Relaxed structures: In2GaAl3N6

One point defect at a time was put into In2GaAl3N6: N vacancy (site 2 of 6); In vacancy (site 2 of 2); N interstitial. The perfect cell has 24 atoms. Its lattice was held, and the atoms relaxed.

In2GaAl3N6 (Pm), relaxed in PBEsol:
{"group": "Pm", "cell": {"a": 4.593, "b": 3.238, "c": 9.781, "beta": 90.01}, "sites": [["Al", "1a", 0.003, 0, 0.3418], ["Al", "1a", 0.9949, 0, 0.0015], ["Al", "1b", 0.5069, 0.5, 0.4976], ["Ga", "1a", 0.003, 0, 0.6564], ["In", "1b", 0.5, 0.5, 0.1743], ["In", "1b", 0.5003, 0.5, 0.8284], ["N", "1a", 0.1997, 0, 0.1706], ["N", "1a", 0.2023, 0, 0.8335], ["N", "1a", 0.2718, 0, 0.4949], ["N", "1b", 0.7615, 0.5, 0.6484], ["N", "1b", 0.7763, 0.5, 0.3513], ["N", "1b", 0.7802, 0.5, 0.0014]]}

In2GaAl3N6 (Pm), relaxed in r2SCAN+D4:
{"group": "Pm", "cell": {"a": 4.585, "b": 3.226, "c": 9.756, "beta": 90.02}, "sites": [["Al", "1a", 0.0032, 0, 0.3419], ["Al", "1a", 0.9945, 0, 0.0016], ["Al", "1b", 0.5079, 0.5, 0.4974], ["Ga", "1a", 0.0033, 0, 0.6563], ["In", "1b", 0.4998, 0.5, 0.1744], ["In", "1b", 0.5003, 0.5, 0.8283], ["N", "1a", 0.1984, 0, 0.1706], ["N", "1a", 0.2013, 0, 0.8338], ["N", "1a", 0.2725, 0, 0.4946], ["N", "1b", 0.7613, 0.5, 0.6481], ["N", "1b", 0.7768, 0.5, 0.3516], ["N", "1b", 0.7805, 0.5, 0.0014]]}

A neutral N vacancy (site 2 of 6) in In2GaAl3N6 (Pm), 24-atom cell, relaxed in r2SCAN:
23
Lattice="-4.5983 3.2353 0.0008 4.5983 3.2353 -0.0008 0.0016 3.2353 -9.7817" pbc="T T T"
N -0.967 4.842 -9.722
Al 0.014 6.47 -9.74
N -0.967 8.099 -9.722
In 2.188 4.703 -8.085
In -2.41 5.003 -8.085
N 0.965 6.47 -8.108
Al 0.036 6.471 -6.461
N -1.014 4.848 -6.36
N 3.584 4.857 -6.361
Al -0.037 3.235 -6.274
N 1.26 6.471 -4.97
N 1.269 3.235 -4.9
Al -2.26 4.845 -4.923
Al 2.339 4.86 -4.924
N -1.096 4.846 -3.449
N 3.502 4.86 -3.45
Ga 0.009 6.47 -3.42
Ga 0.019 3.235 -3.309
N -3.661 3.235 -1.711
In -2.28 4.848 -1.661
In 2.318 4.858 -1.662
N 0.949 3.235 -1.602
Al -0.06 6.47 -0.152

A neutral N vacancy (site 2 of 6) in In2GaAl3N6 (Pm), 24-atom cell, relaxed in PBEsol:
23
Lattice="-4.5933 3.2378 0.0003 4.5933 3.2378 -0.0003 0.0007 3.2378 -9.7808" pbc="T T T"
N -0.975 4.849 -9.719
Al 0.014 6.476 -9.742
N -0.975 8.102 -9.719
In 2.186 4.707 -8.082
In -2.407 5.006 -8.082
N 0.97 6.476 -8.108
Al 0.034 6.476 -6.46
N -1.016 4.854 -6.365
N 3.577 4.86 -6.365
Al -0.035 3.238 -6.29
N 1.256 6.476 -4.965
N 1.266 3.238 -4.904
Al -2.261 4.849 -4.924
Al 2.332 4.864 -4.924
N -1.093 4.85 -3.446
N 3.5 4.863 -3.447
Ga 0.01 6.476 -3.413
Ga 0.019 3.238 -3.314
N -3.652 3.238 -1.701
In -2.276 4.853 -1.662
In 2.318 4.861 -1.663
N 0.951 3.238 -1.608
Al -0.06 6.476 -0.136

A neutral N vacancy (site 2 of 6) in In2GaAl3N6 (Pm), 24-atom cell, relaxed in r2SCAN+D4:
23
Lattice="-4.5847 3.2262 0.0007 4.5847 3.2262 -0.0007 0.0015 3.2262 -9.7563" pbc="T T T"
N -0.966 4.829 -9.694
Al 0.014 6.452 -9.715
N -0.966 8.076 -9.694
In 2.178 4.688 -8.064
In -2.407 4.991 -8.063
N 0.962 6.452 -8.086
Al 0.035 6.452 -6.444
Al -0.035 3.226 -6.265
N -1.012 4.835 -6.346
N 3.572 4.844 -6.346
N 1.256 6.452 -4.957
N 1.265 3.226 -4.889
Al -2.253 4.832 -4.911
Al 2.331 4.847 -4.912
N -1.093 4.832 -3.44
N 3.492 4.846 -3.441
Ga 0.01 6.452 -3.41
Ga 0.02 3.226 -3.303
N -3.651 3.226 -1.704
In -2.271 4.834 -1.656
In 2.313 4.844 -1.657
N 0.946 3.226 -1.599
Al -0.055 6.452 -0.144

A neutral In vacancy (site 2 of 2) in In2GaAl3N6 (Pm), 24-atom cell, spin-polarized, relaxed in r2SCAN:
23
Lattice="-4.5983 3.2353 0.0008 4.5983 3.2353 -0.0008 0.0016 3.2353 -9.7817" pbc="T T T"
Al -0.011 6.505 -9.767
Al -0.011 9.671 -9.767
N -1.016 8.088 -9.749
N -0.881 4.853 -9.646
In -2.326 4.853 -8.121
In 2.282 4.853 -8.069
N -3.694 6.467 -8.099
N 0.904 6.474 -8.1
Al -0.002 3.237 -6.43
N -1.049 4.853 -6.362
Al -0.002 6.469 -6.43
N 3.559 4.853 -6.32
N 1.245 3.241 -4.951
N 1.245 6.465 -4.951
Al -2.276 4.853 -4.923
Al 2.285 4.853 -4.902
N 3.627 4.853 -3.59
N -1.1 4.853 -3.458
Ga 0.034 3.269 -3.347
Ga 0.034 6.437 -3.347
In -2.267 4.853 -1.682
N 0.871 3.163 -1.629
N -3.728 3.307 -1.628

A neutral In vacancy (site 2 of 2) in In2GaAl3N6 (Pm), 24-atom cell, spin-polarized, relaxed in PBEsol:
23
Lattice="-4.5933 3.2378 0.0003 4.5933 3.2378 -0.0003 0.0007 3.2378 -9.7808" pbc="T T T"
Al -0.015 6.508 -9.768
Al -0.015 9.681 -9.768
N -0.887 4.857 -9.671
N -1.024 8.094 -9.748
In -2.308 4.857 -8.132
In 2.275 4.857 -8.065
N -3.684 6.468 -8.099
N 0.91 6.483 -8.099
Al 0 3.239 -6.427
N -1.048 4.857 -6.363
Al 0 6.474 -6.427
N 3.554 4.857 -6.32
N 1.243 3.243 -4.946
Al -2.28 4.857 -4.921
Al 2.284 4.857 -4.888
N 1.243 6.47 -4.946
N 3.618 4.857 -3.572
N -1.1 4.857 -3.453
Ga 0.026 3.265 -3.346
Ga 0.026 6.449 -3.346
In -2.272 4.857 -1.681
N 0.879 3.175 -1.633
N -3.715 3.301 -1.632

A neutral In vacancy (site 2 of 2) in In2GaAl3N6 (Pm), 24-atom cell, spin-polarized, relaxed in r2SCAN+D4:
23
Lattice="-4.5847 3.2262 0.0007 4.5847 3.2262 -0.0007 0.0015 3.2262 -9.7563" pbc="T T T"
Al -0.01 6.489 -9.744
N -1.016 8.065 -9.723
Al -0.01 9.642 -9.744
N -0.881 4.839 -9.634
In -2.317 4.839 -8.106
N -3.686 6.449 -8.078
N 0.899 6.455 -8.079
In 2.275 4.839 -8.044
Al -0.003 3.228 -6.412
Al -0.003 6.451 -6.412
N -1.048 4.839 -6.348
N 3.547 4.839 -6.3
N 1.24 3.231 -4.937
Al -2.271 4.839 -4.911
Al 2.278 4.839 -4.884
N 1.24 6.447 -4.937
N 3.613 4.839 -3.569
N -1.098 4.839 -3.451
Ga 0.035 3.261 -3.336
Ga 0.035 6.417 -3.336
In -2.261 4.839 -1.678
N 0.877 3.166 -1.625
N -3.707 3.287 -1.624

A neutral N interstitial in In2GaAl3N6 (Pm), 24-atom cell, spin-polarized, relaxed in r2SCAN:
25
Lattice="-4.5983 3.2353 0.0008 4.5983 3.2353 -0.0008 0.0016 3.2353 -9.7817" pbc="T T T"
N -1.062 4.89 -9.731
N -1.11 8.104 -9.709
Al 4.47 6.483 -9.617
N 0.909 6.524 -8.209
N 0.859 3.257 -8.022
In -2.332 4.906 -8.043
In 2.225 4.883 -8.002
Al 0.005 6.533 -6.584
Al -0.024 3.248 -6.377
N 3.571 4.836 -6.323
N -0.978 4.934 -6.34
N 1.478 6.572 -5.387
N 1.218 3.226 -4.92
Al 2.364 4.781 -4.868
Al -2.222 4.964 -4.946
N 1.117 5.989 -4.173
N -1.265 4.791 -3.35
N 3.5 4.841 -3.365
Ga -0.024 3.246 -3.338
Ga -0.235 6.429 -2.986
N 0.861 3.278 -1.621
In -2.453 4.838 -1.581
In 2.225 4.895 -1.639
N -3.767 3.214 -1.394
Al -0.097 3.279 0.001

A neutral N interstitial in In2GaAl3N6 (Pm), 24-atom cell, spin-polarized, relaxed in PBEsol:
25
Lattice="-4.5933 3.2378 0.0003 4.5933 3.2378 -0.0003 0.0007 3.2378 -9.7808" pbc="T T T"
N -1.037 4.857 -9.708
N -1.152 8.098 -9.708
Al 4.477 6.443 -9.614
N 0.858 6.596 -8.229
N 0.853 3.26 -8
In -2.328 4.919 -8.031
In 2.139 4.942 -8.017
Al -0.101 6.644 -6.629
Al -0.041 3.31 -6.358
N -0.975 5.003 -6.341
N 3.446 4.962 -6.316
N 1.278 6.823 -5.435
N 1.201 3.246 -4.882
Al -2.208 4.995 -4.935
Al 2.405 4.713 -4.774
N 1.326 6.127 -4.253
N -1.222 4.744 -3.361
Ga -0.04 3.167 -3.325
N 3.567 4.704 -3.322
Ga -0.098 6.297 -3.026
N 0.861 3.221 -1.624
In -2.449 4.78 -1.614
In 2.277 4.792 -1.611
N -3.706 3.119 -1.382
Al -0.122 3.274 -0.017

A neutral N interstitial in In2GaAl3N6 (Pm), 24-atom cell, spin-polarized, relaxed in r2SCAN+D4:
25
Lattice="-4.5847 3.2262 0.0007 4.5847 3.2262 -0.0007 0.0015 3.2262 -9.7563" pbc="T T T"
N -1.06 4.877 -9.706
N -1.108 8.082 -9.684
Al 4.455 6.465 -9.591
N 0.907 6.506 -8.189
N 0.857 3.247 -8.001
In -2.324 4.892 -8.021
In 2.219 4.868 -7.98
Al 0.006 6.512 -6.567
Al -0.025 3.238 -6.36
N 3.563 4.82 -6.306
N -0.974 4.919 -6.323
N 1.478 6.549 -5.374
N 1.215 3.216 -4.908
Al 2.358 4.767 -4.856
Al -2.216 4.949 -4.932
N 1.112 5.972 -4.16
N 3.489 4.83 -3.357
Ga -0.024 3.239 -3.331
N -1.262 4.778 -3.341
Ga -0.238 6.413 -2.977
N 0.858 3.27 -1.619
In -2.448 4.825 -1.577
In 2.219 4.884 -1.636
N -3.757 3.206 -1.39
Al -0.097 3.271 0
